Monoclinic Ge2SSeTe2 from first principles

Ge2SSeTe2 was derived from Sn2SSeTe2 (C2; itself made from SnS2 by substitution) by rearranging the S and Se atoms into a pattern of space group P2, then replacing Sn by Ge.

Structure relaxed by PBEsol in the program VASP. Also run on that structure: the hybrid HSE06 (VASP) and r2SCAN (VASP).

Computing times, on virtual CPUs of a shared Intel Xeon server
Method | k-points | One run
PBEsol (VASP) | 5×4×2 | 5.1 min on 1 CPU
r2SCAN (VASP) | 5×4×2 | 6.6 min on 2 CPUs
B1WC (VASP) | 3×2×1 | 2.2 min on 6 CPUs
HSE06 (VASP) | 3×2×1 | 2.1 min on 6 CPUs
One run is the wall time to compute the 12-atom cell from scratch, at fixed geometry with those k-points, plus any analysis of its bands, orbitals and charges, which differs between methods.

The cell's proportions changed by 48% as it relaxed. The relaxed crystal lies within 0.1 Å of the higher symmetry P2221. In a test of crystals so near a higher symmetry, about one in twenty had stopped over 1 meV per atom short of its minimum. Spin-orbit coupling is left out of the properties listed below, though the crystal holds Te. The formation energy's elemental references include the S8 molecule. Optical values are for the mean permittivity over polarisations, from direct transitions, broadened by 0.1 eV or more, and lack excitons, local fields and phonons. They have a k-mesh of their own (8×6×4), which can leave them a few per cent off. For HSE06 they come from the transitions of PBEsol, all moved by the difference between the direct gaps, which can jump by a few tenths of an eV where that gap changes its k-point or its bands. The onset of absorption is not the band gap. In tests on known crystals, it was typically 23% too low in PBEsol and 8% too low in r2SCAN, but 9% too high with the hybrid HSE06. In tests on transparent crystals, the index at 589 nm was typically 11% too high in PBEsol and 6% too high in r2SCAN, and 3 or 4% off with the hybrid HSE06.

The crystal is monoclinic (P2). Its primitive cell in extended XYZ format, in Å:
12
Lattice="-2.9554 0 4.8912 0 -6.1275 0 8.5611 0 5.1901" pbc="T T T"
S 2.803 -3.607 5.041
S 4.281 -0.98 2.595
Se 0 -0.684 0
Se -1.478 -3.9 2.446
Ge 0.326 -5.359 1.871
Ge 3.053 -2.296 6.864
Ge 2.553 -2.296 3.217
Ge 5.28 -5.359 8.211
Te 0.596 -0.763 3.937
Te 6.26 -3.847 4.028
Te 5.009 -0.763 6.144
Te -0.654 -3.847 6.053

Property | Method and value
Band gap (eV) | PBEsol gives 0.31, HSE06 gives 1.10, r2SCAN gives 0.60
Formation energy (eV/atom) | PBEsol gives −0.106
Volume per atom (Å³) | PBEsol gives 29.21
Onset of strong absorption (10 per μm), in eV | PBEsol gives 1.50, HSE06 gives 2.21, r2SCAN gives 1.81
Reflectance at 589 nm (%) | PBEsol gives 37.9, HSE06 gives 37.1, r2SCAN gives 39.2

In PBEsol the gap is direct; the valence edge is mainly Te p; the conduction edge is mainly Te p and Ge s. The machine-learned potential PET-OMat-S has no result, as it relaxes the parent to another structure.